Relaxed structures: SrCaTi2O6

In SrCaTi2O6, every Ca atom was replaced by Sn, Ba or Pb. Each began in the structure of SrCaTi2O6, and the atoms and the lattice relaxed within its symmetry.

SrPbTi2O6 (I-42m), held on the lattice of SrCaTi2O6, relaxed in PBE:
{"group": "I-42m", "cell": {"a": 5.474, "c": 7.882}, "sites": [["O", "4c", 0, 0.5, 0], ["O", "8i", 0.2239, 0.2239, 0.7487], ["Pb", "2a", 0, 0, 0], ["Sr", "2b", 0, 0, 0.5], ["Ti", "4d", 0, 0.5, 0.25]]}
